Relaxed structures: BaMg2Sb2

The crystal structure of BaMg2Sb2 was changed from I4/mmm to P-3m1 or C2/c. The composition was held, and the atoms and the lattice relaxed within each structure's symmetry.

BaMg2Sb2 (C2/c), relaxed in r2SCAN (VASP):
{"group": "C2/c", "cell": {"a": 11.63, "b": 8.646, "c": 8.178, "beta": 128.73}, "sites": [["Ba", "4e", 0, 0.072, 0.75], ["Mg", "8f", 0.1239, 0.3855, 0.4957], ["Sb", "8f", 0.1753, 0.3266, 0.1958]]}
